Relaxed structures: PtPd2Te3Se3

One point defect at a time was put into a sheet of PtPd2Te3Se3: Se vacancy; Pt-on-Te antisite; Pd-on-Te antisite. The perfect cell has 36 atoms. Its lattice was held, and the atoms relaxed.

A sheet of PtPd2Te3Se3, relaxed in HSE06:
36
Lattice="13.2616 0 0 -6.6308 11.4849 0 0 0 15.7227" pbc="T T F"
Se 4.411 0.017 6.52
Se 11.042 0.017 6.52
Se 1.125 1.914 6.52
Se 7.756 1.914 6.52
Se 4.411 3.811 6.52
Se 11.042 3.811 6.52
Se 1.095 5.759 6.52
Se 7.726 5.759 6.52
Se -2.191 7.657 6.52
Se 4.44 7.657 6.52
Se 1.095 9.554 6.52
Se 7.726 9.554 6.52
Pd 0 0 7.783
Pd 6.631 0 7.783
Pt 3.315 1.914 7.819
Pt 9.946 1.914 7.819
Pd 0 3.828 7.783
Pd 6.631 3.828 7.783
Pd -3.315 5.742 7.783
Pd 3.315 5.742 7.783
Pt 0 7.657 7.819
Pt 6.631 7.657 7.819
Pd -3.315 9.571 7.783
Pd 3.315 9.571 7.783
Te -1.083 1.914 9.201
Te 5.548 1.914 9.201
Te 2.199 3.848 9.201
Te 8.83 3.848 9.201
Te -1.116 5.723 9.201
Te 5.514 5.723 9.201
Te -4.398 7.657 9.201
Te 2.233 7.657 9.201
Te -1.116 9.59 9.201
Te 5.514 9.59 9.201
Te -4.432 11.465 9.201
Te 2.199 11.465 9.201

A sheet of PtPd2Te3Se3, relaxed in PBEsol:
36
Lattice="13.2705 0 0 -6.6352 11.4926 0 0 0 15.7227" pbc="T T F"
Se 4.416 0.013 6.53
Se 11.051 0.013 6.53
Se 1.121 1.915 6.53
Se 7.756 1.915 6.53
Se 4.416 3.818 6.53
Se 11.051 3.818 6.53
Se 1.098 5.76 6.53
Se 7.733 5.76 6.53
Se -2.196 7.662 6.53
Se 4.439 7.662 6.53
Se 1.098 9.564 6.53
Se 7.733 9.564 6.53
Pd 0 0 7.78
Pd 6.635 0 7.78
Pt 3.318 1.915 7.816
Pt 9.953 1.915 7.816
Pd 0 3.831 7.78
Pd 6.635 3.831 7.78
Pd -3.318 5.746 7.78
Pd 3.318 5.746 7.78
Pt 0 7.662 7.816
Pt 6.635 7.662 7.816
Pd -3.318 9.577 7.78
Pd 3.318 9.577 7.78
Te -1.082 1.915 9.194
Te 5.553 1.915 9.194
Te 2.2 3.851 9.194
Te 8.835 3.851 9.194
Te -1.118 5.726 9.194
Te 5.518 5.726 9.194
Te -4.4 7.662 9.194
Te 2.235 7.662 9.194
Te -1.118 9.597 9.194
Te 5.518 9.597 9.194
Te -4.435 11.472 9.194
Te 2.2 11.472 9.194

A sheet of PtPd2Te3Se3, relaxed in r2SCAN:
36
Lattice="13.3176 0 0 -6.6588 11.5334 0 0 0 15.7227" pbc="T T F"
Se 4.43 0.017 6.502
Se 11.088 0.017 6.502
Se 1.129 1.922 6.502
Se 7.788 1.922 6.502
Se 4.43 3.828 6.502
Se 11.088 3.828 6.502
Se 1.1 5.783 6.502
Se 7.759 5.783 6.502
Se -2.2 7.689 6.502
Se 4.458 7.689 6.502
Se 1.1 9.595 6.502
Se 7.759 9.595 6.502
Pd 0 0 7.786
Pd 6.659 0 7.786
Pt 3.329 1.922 7.817
Pt 9.988 1.922 7.817
Pd 0 3.844 7.786
Pd 6.659 3.844 7.786
Pd -3.329 5.767 7.786
Pd 3.329 5.767 7.786
Pt 0 7.689 7.817
Pt 6.659 7.689 7.817
Pd -3.329 9.611 7.786
Pd 3.329 9.611 7.786
Te -1.094 1.922 9.217
Te 5.565 1.922 9.217
Te 2.211 3.859 9.217
Te 8.87 3.859 9.217
Te -1.118 5.753 9.217
Te 5.541 5.753 9.217
Te -4.423 7.689 9.217
Te 2.236 7.689 9.217
Te -1.118 9.625 9.217
Te 5.541 9.625 9.217
Te -4.447 11.519 9.217
Te 2.211 11.519 9.217

A neutral Se vacancy in a sheet of PtPd2Te3Se3, 36-atom cell, relaxed in HSE06:
35
Lattice="13.2616 0 0 -6.6308 11.4849 0 0 0 15.7227" pbc="T T F"
Se 4.41 0.048 6.507
Se 11.033 0.02 6.534
Se 1.152 1.929 6.507
Se 7.732 1.919 6.516
Se 11.021 3.815 6.523
Se 1.111 5.742 6.516
Se 7.706 5.75 6.52
Se 4.442 7.635 6.52
Se -2.184 7.651 6.534
Se 1.109 9.538 6.523
Se 7.727 9.555 6.496
Pd 0.008 0.005 7.773
Pd 6.624 -0.001 7.775
Pt 3.292 1.874 7.827
Pt 9.924 1.922 7.827
Pd 0.003 3.822 7.775
Pd 6.664 3.839 7.79
Pd 9.936 5.737 7.795
Pd 3.308 5.777 7.79
Pt 0.018 7.642 7.827
Pt 6.632 7.658 7.814
Pd -3.315 9.58 7.773
Pd 3.316 9.559 7.795
Te -1.096 1.917 9.2
Te 5.528 1.945 9.164
Te 2.236 3.845 9.164
Te -1.116 5.704 9.202
Te 5.501 5.7 9.175
Te -4.405 7.677 9.201
Te -1.108 9.58 9.2
Te 5.535 9.594 9.201
Te -4.449 11.435 9.207
Te 2.182 11.457 9.202
Te 8.889 3.85 9.272
Te 2.205 7.709 9.272

A neutral Se vacancy in a sheet of PtPd2Te3Se3, 36-atom cell, relaxed in PBEsol:
35
Lattice="13.2705 0 0 -6.6352 11.4926 0 0 0 15.7227" pbc="T T F"
Se 4.414 0.039 6.523
Se 11.043 0.014 6.549
Se 1.144 1.927 6.523
Se 7.741 1.921 6.525
Se 11.035 3.818 6.535
Se 1.11 5.749 6.525
Se 7.721 5.755 6.524
Se 4.441 7.649 6.524
Se -2.191 7.655 6.549
Se 1.106 9.55 6.535
Se 7.738 9.571 6.509
Pd 0.01 0.006 7.776
Pd 6.63 0 7.775
Pt 3.291 1.87 7.826
Pt 9.934 1.922 7.828
Pd 0.003 3.827 7.775
Pd 6.679 3.841 7.777
Pd 9.94 5.738 7.795
Pd 3.304 5.79 7.777
Pt 0.015 7.649 7.828
Pt 6.638 7.667 7.806
Pd -3.317 9.589 7.776
Pd 3.317 9.562 7.795
Te 5.53 1.959 9.148
Te 2.25 3.853 9.148
Te -1.092 1.922 9.196
Te -1.12 5.707 9.199
Te 5.5 5.696 9.151
Te -4.41 7.681 9.195
Te -1.107 9.593 9.196
Te 5.539 9.598 9.195
Te -4.46 11.429 9.219
Te 2.185 11.461 9.199
Te 8.882 3.849 9.257
Te 2.21 7.701 9.257

A neutral Se vacancy in a sheet of PtPd2Te3Se3, 36-atom cell, relaxed in r2SCAN:
35
Lattice="13.3176 0 0 -6.6588 11.5334 0 0 0 15.7227" pbc="T T F"
Se 4.428 0.04 6.491
Se 11.082 0.018 6.52
Se 1.151 1.932 6.491
Se 7.774 1.927 6.496
Se 11.07 3.829 6.505
Se 1.111 5.774 6.496
Se 7.746 5.777 6.497
Se -2.196 7.684 6.52
Se 4.46 7.675 6.497
Se 1.11 9.579 6.505
Se 7.763 9.601 6.482
Pd 0.009 0.004 7.784
Pd 6.654 0.001 7.777
Pt 3.3 1.871 7.823
Pt 9.971 1.929 7.828
Pd 0.003 3.841 7.777
Pd 6.708 3.855 7.787
Pd 3.314 5.814 7.787
Pd 9.978 5.758 7.801
Pt 0.015 7.678 7.828
Pt 6.661 7.692 7.808
Pd -3.331 9.621 7.784
Pd 3.327 9.598 7.801
Te -1.101 1.929 9.219
Te 5.541 1.962 9.166
Te 2.257 3.858 9.166
Te -1.117 5.735 9.22
Te 5.524 5.723 9.172
Te -4.432 7.705 9.218
Te -1.108 9.622 9.219
Te 5.559 9.625 9.218
Te -4.469 11.481 9.241
Te 2.196 11.511 9.22
Te 8.924 3.856 9.286
Te 2.207 7.734 9.286

A neutral Pt-on-Te antisite in a sheet of PtPd2Te3Se3, 36-atom cell, relaxed in HSE06:
36
Lattice="13.2616 0 0 -6.6308 11.4849 0 0 0 15.7227" pbc="T T F"
Se 11.038 0.01 6.46
Se 1.148 1.914 6.465
Se 7.767 1.914 6.542
Se 11.038 3.818 6.46
Se 1.086 5.747 6.521
Se 7.716 9.567 6.521
Se 4.441 0.015 6.563
Se 4.441 3.813 6.563
Se 7.707 5.774 6.554
Se 4.421 7.634 6.555
Se -2.209 7.679 6.555
Se 1.076 9.539 6.554
Pd -0.017 0.041 7.699
Pt 10.004 1.914 7.735
Pd -0.017 3.787 7.699
Pd 6.66 0.006 7.827
Pt 3.315 1.914 7.819
Pd 6.66 3.822 7.827
Pd 3.291 5.719 7.816
Pd 9.947 5.735 7.775
Pt -0.012 7.627 7.844
Pt 6.619 7.686 7.844
Pd -3.34 9.594 7.816
Pd 3.316 9.578 7.775
Pt -1.072 1.914 9.078
Te 2.115 0.043 9.211
Te 8.925 0.027 9.205
Te 5.543 1.914 9.233
Te 2.115 3.785 9.211
Te 8.925 3.802 9.205
Te -1.124 5.626 9.195
Te 5.512 5.73 9.22
Te -4.402 7.653 9.212
Te 2.229 7.66 9.212
Te -1.119 9.583 9.22
Te 5.507 9.687 9.195

A neutral Pt-on-Te antisite in a sheet of PtPd2Te3Se3, 36-atom cell, relaxed in PBEsol:
36
Lattice="13.2705 0 0 -6.6352 11.4926 0 0 0 15.7227" pbc="T T F"
Se 1.156 1.915 6.452
Se 11.04 3.832 6.451
Se 1.091 5.751 6.535
Se 7.726 9.573 6.535
Se 4.405 11.491 6.451
Se 4.448 0.009 6.581
Se 7.767 1.915 6.563
Se 4.448 3.822 6.581
Se 7.712 5.773 6.574
Se 4.42 7.638 6.573
Se -2.215 7.685 6.573
Se 1.077 9.55 6.574
Pd -0.018 0.046 7.674
Pt 10.02 1.915 7.719
Pd -0.018 3.785 7.674
Pd 6.667 0.007 7.837
Pt 3.319 1.915 7.815
Pd 6.667 3.824 7.837
Pd 3.29 5.72 7.823
Pd 9.952 5.74 7.774
Pt -0.013 7.629 7.849
Pt 6.622 7.694 7.849
Pd -3.345 9.604 7.823
Pd 3.317 9.584 7.774
Pt -1.067 1.915 9.037
Te 8.94 0.033 9.197
Te 2.101 0.05 9.197
Te 5.544 1.915 9.234
Te 2.101 3.781 9.197
Te 8.94 3.798 9.197
Te -1.123 5.615 9.182
Te 5.514 5.735 9.224
Te -4.405 7.658 9.211
Te 2.23 7.666 9.211
Te -1.121 9.589 9.224
Te 5.512 9.708 9.182

A neutral Pt-on-Te antisite in a sheet of PtPd2Te3Se3, 36-atom cell, relaxed in r2SCAN:
36
Lattice="13.3176 0 0 -6.6588 11.5334 0 0 0 15.7227" pbc="T T F"
Se 11.083 0.009 6.44
Se 1.152 1.922 6.447
Se 11.083 3.835 6.44
Se 4.455 0.015 6.546
Se 7.794 1.922 6.526
Se 4.455 3.829 6.546
Se 1.093 5.776 6.507
Se 7.742 5.796 6.539
Se -2.217 7.709 6.539
Se 4.442 7.669 6.539
Se 1.084 9.582 6.539
Se 7.752 9.602 6.507
Pd -0.016 0.04 7.701
Pt 10.046 1.922 7.729
Pd -0.016 3.804 7.701
Pd 6.686 0.007 7.831
Pt 3.329 1.922 7.821
Pd 6.686 3.838 7.831
Pd 3.305 5.745 7.821
Pd 9.989 5.76 7.782
Pt -0.01 7.662 7.844
Pt 6.648 7.716 7.844
Pd -3.353 9.633 7.821
Pd 3.33 9.618 7.782
Pt -1.082 1.922 9.053
Te 2.128 0.045 9.226
Te 8.962 0.033 9.219
Te 2.128 3.799 9.226
Te 8.962 3.812 9.219
Te -1.124 5.659 9.212
Te 5.538 5.759 9.241
Te -4.427 7.685 9.231
Te 2.232 7.692 9.231
Te -1.12 9.619 9.241
Te 5.535 9.719 9.212
Te 5.56 1.922 9.251

A neutral Pd-on-Te antisite in a sheet of PtPd2Te3Se3, 36-atom cell, relaxed in HSE06:
36
Lattice="13.2616 0 0 -6.6308 11.4849 0 0 0 15.7227" pbc="T T F"
Se 11.043 0.018 6.461
Se 1.135 1.914 6.47
Se 7.756 1.914 6.542
Se 11.043 3.81 6.461
Se 1.095 5.761 6.517
Se 7.726 9.552 6.517
Se 4.442 0.015 6.563
Se 4.442 3.813 6.563
Se 7.705 5.772 6.555
Se 4.423 7.636 6.556
Se -2.207 7.678 6.556
Se 1.074 9.541 6.555
Pd -0.019 0.045 7.692
Pt 10.002 1.914 7.724
Pd -0.019 3.783 7.692
Pd 6.657 0.008 7.83
Pt 3.311 1.914 7.815
Pd 6.657 3.82 7.83
Pd 3.291 5.722 7.816
Pd 9.948 5.732 7.772
Pt -0.009 7.627 7.845
Pt 6.622 7.686 7.845
Pd -3.339 9.591 7.816
Pd 3.317 9.582 7.772
Pd -1.078 1.914 9.117
Te 2.11 0.043 9.207
Te 8.93 0.031 9.203
Te 5.536 1.914 9.236
Te 2.11 3.785 9.207
Te 8.93 3.797 9.203
Te -1.123 5.623 9.193
Te 5.512 5.73 9.22
Te -4.4 7.65 9.211
Te 2.231 7.663 9.211
Te -1.119 9.583 9.22
Te 5.507 9.69 9.193

A neutral Pd-on-Te antisite in a sheet of PtPd2Te3Se3, 36-atom cell, relaxed in PBEsol:
36
Lattice="13.2705 0 0 -6.6352 11.4926 0 0 0 15.7227" pbc="T T F"
Se 11.048 0.007 6.452
Se 1.142 1.915 6.459
Se 11.048 3.824 6.452
Se 1.1 5.765 6.533
Se 7.735 9.558 6.533
Se 4.448 0.009 6.583
Se 7.75 1.915 6.56
Se 4.448 3.822 6.583
Se 7.711 5.771 6.575
Se 4.422 7.638 6.575
Se -2.213 7.685 6.575
Se 1.076 9.552 6.575
Pd -0.022 0.051 7.669
Pt 10.021 1.915 7.704
Pd -0.022 3.78 7.669
Pd 6.665 0.009 7.84
Pt 3.315 1.915 7.813
Pd 6.665 3.822 7.84
Pd 3.29 5.722 7.825
Pd 9.954 5.736 7.77
Pd -3.345 9.601 7.825
Pd 3.319 9.587 7.77
Pt -0.011 7.63 7.851
Pt 6.624 7.694 7.851
Pd -1.073 1.915 9.061
Te 2.097 0.05 9.195
Te 8.947 0.04 9.192
Te 5.538 1.915 9.238
Te 2.097 3.781 9.195
Te 8.947 3.791 9.192
Te -1.122 5.612 9.18
Te 5.515 5.734 9.225
Te -4.402 7.653 9.212
Te 2.234 7.671 9.212
Te -1.12 9.589 9.225
Te 5.513 9.712 9.18

A neutral Pd-on-Te antisite in a sheet of PtPd2Te3Se3, 36-atom cell, relaxed in r2SCAN:
36
Lattice="13.3176 0 0 -6.6588 11.5334 0 0 0 15.7227" pbc="T T F"
Se 11.089 0.019 6.441
Se 1.139 1.922 6.45
Se 11.089 3.826 6.441
Se 4.456 0.015 6.549
Se 7.777 1.922 6.525
Se 4.456 3.83 6.549
Se 1.105 5.797 6.499
Se 7.741 5.793 6.542
Se -2.215 7.707 6.542
Se 4.444 7.671 6.542
Se 1.082 9.585 6.542
Se 7.764 9.581 6.499
Pd -0.018 0.043 7.687
Pt 10.045 1.922 7.716
Pd -0.018 3.801 7.687
Pd 6.683 0.009 7.836
Pt 3.325 1.922 7.817
Pd 6.683 3.835 7.836
Pd 3.305 5.748 7.823
Pd 9.991 5.756 7.78
Pt -0.008 7.661 7.847
Pt 6.651 7.716 7.847
Pd -3.354 9.63 7.823
Pd 3.332 9.622 7.78
Pd -1.082 1.922 9.076
Te 2.119 0.047 9.222
Te 8.969 0.039 9.218
Te 2.119 3.798 9.222
Te 8.969 3.805 9.218
Te -1.121 5.652 9.209
Te 5.539 5.759 9.244
Te -4.424 7.682 9.233
Te 2.235 7.696 9.233
Te -1.12 9.619 9.244
Te 5.537 9.726 9.209
Te 5.552 1.922 9.256
